Relaxed structures: SiH

Sheets with different numbers of (0001) layers were taken from layered SiH, stacked as in the bulk. Each sheet stands free in vacuum, and its atoms and in-plane lattice relaxed.

A sheet of SiH (P-3m1), 3 layers, relaxed in r2SCAN+D3(BJ) (VASP):
12
Lattice="3.8575 0 0 -1.9288 3.3407 0 0 0 26.6176" pbc="T T F"
H 0 2.227 6.455
Si 0 2.227 7.946
Si 1.929 1.114 8.667
H 1.929 1.114 10.155
H 0 2.227 11.462
Si 0 2.227 12.95
Si 1.929 1.114 13.667
H 1.929 1.114 15.156
H 0 2.227 16.463
Si 0 2.227 17.951
Si 1.929 1.114 18.672
H 1.929 1.114 20.162

A sheet of SiH (P-3m1), 3 layers, relaxed in rev-vdW-DF2 (VASP):
12
Lattice="3.8786 0 0 -1.9393 3.359 0 0 0 26.6176" pbc="T T F"
H 0 2.239 6.438
Si 0 2.239 7.943
Si 1.939 1.12 8.666
H 1.939 1.12 10.169
H 0 2.239 11.445
Si 0 2.239 12.948
Si 1.939 1.12 13.67
H 1.939 1.12 15.172
H 0 2.239 16.449
Si 0 2.239 17.951
Si 1.939 1.12 18.675
H 1.939 1.12 20.18

A sheet of SiH (P-3m1), 5 layers, relaxed in r2SCAN+D3(BJ) (VASP) (doubtful):
20
Lattice="3.8585 0 0 -1.9293 3.3416 0 0 0 36.5118" pbc="T T F"
H 0 2.228 6.543
Si 0 2.228 8.034
Si 1.929 1.114 8.754
H 1.929 1.114 10.241
H 0 2.228 11.5
Si 0 2.228 12.988
Si 1.929 1.114 13.704
H 1.929 1.114 15.192
H 0 2.228 16.411
Si 0 2.228 17.898
Si 1.929 1.114 18.614
H 1.929 1.114 20.101
H 0 2.228 21.32
Si 0 2.228 22.808
Si 1.929 1.114 23.524
H 1.929 1.114 25.011
H 0 2.228 26.271
Si 0 2.228 27.758
Si 1.929 1.114 28.478
H 1.929 1.114 29.969

A sheet of SiH (P-3m1), 5 layers, relaxed in rev-vdW-DF2 (VASP):
20
Lattice="3.8831 0 0 -1.9415 3.3628 0 0 0 36.5118" pbc="T T F"
H 0 2.242 6.571
Si 0 2.242 8.076
Si 1.942 1.121 8.798
H 1.942 1.121 10.3
H 0 2.242 11.521
Si 0 2.242 13.023
Si 1.942 1.121 13.741
H 1.942 1.121 15.242
H 0 2.242 16.396
Si 0 2.242 17.898
Si 1.942 1.121 18.614
H 1.942 1.121 20.116
H 0 2.242 21.27
Si 0 2.242 22.771
Si 1.942 1.121 23.489
H 1.942 1.121 24.991
H 0 2.242 26.212
Si 0 2.242 27.714
Si 1.942 1.121 28.436
H 1.942 1.121 29.941
